Relaxed structures: SrAl2ZrO6

Hydrostatic pressure was applied to SrAl2ZrO6. The atoms and the lattice relaxed at each pressure.

SrAl2ZrO6 (P4/mmm), at 2 GPa, relaxed in PBE (VASP):
{"group": "P4/mmm", "cell": {"a": 3.704, "c": 7.426}, "sites": [["Al", "2g", 0, 0, 0.2465], ["O", "1a", 0, 0, 0], ["O", "1b", 0, 0, 0.5], ["O", "4i", 0, 0.5, 0.2183], ["Sr", "1d", 0.5, 0.5, 0.5], ["Zr", "1c", 0.5, 0.5, 0]]}

SrAl2ZrO6 (P4/mmm), at 4 GPa, relaxed in PBE (VASP):
{"group": "P4/mmm", "cell": {"a": 3.693, "c": 7.4}, "sites": [["Al", "2g", 0, 0, 0.2469], ["O", "1a", 0, 0, 0], ["O", "1b", 0, 0, 0.5], ["O", "4i", 0, 0.5, 0.2186], ["Sr", "1d", 0.5, 0.5, 0.5], ["Zr", "1c", 0.5, 0.5, 0]]}

SrAl2ZrO6 (P4/mmm), at 6 GPa, relaxed in PBE (VASP):
{"group": "P4/mmm", "cell": {"a": 3.681, "c": 7.376}, "sites": [["Al", "2g", 0, 0, 0.2472], ["O", "1a", 0, 0, 0], ["O", "1b", 0, 0, 0.5], ["O", "4i", 0, 0.5, 0.2189], ["Sr", "1d", 0.5, 0.5, 0.5], ["Zr", "1c", 0.5, 0.5, 0]]}

SrAl2ZrO6 (P4/mmm), at 8 GPa, relaxed in r2SCAN (VASP):
{"group": "P4/mmm", "cell": {"a": 3.643, "c": 7.289}, "sites": [["Al", "2g", 0, 0, 0.2476], ["O", "1a", 0, 0, 0], ["O", "1b", 0, 0, 0.5], ["O", "4i", 0, 0.5, 0.2197], ["Sr", "1d", 0.5, 0.5, 0.5], ["Zr", "1c", 0.5, 0.5, 0]]}

SrAl2ZrO6 (P4/mmm), at 8 GPa, relaxed in PBE (VASP):
{"group": "P4/mmm", "cell": {"a": 3.671, "c": 7.353}, "sites": [["Al", "2g", 0, 0, 0.2475], ["O", "1a", 0, 0, 0], ["O", "1b", 0, 0, 0.5], ["O", "4i", 0, 0.5, 0.2192], ["Sr", "1d", 0.5, 0.5, 0.5], ["Zr", "1c", 0.5, 0.5, 0]]}
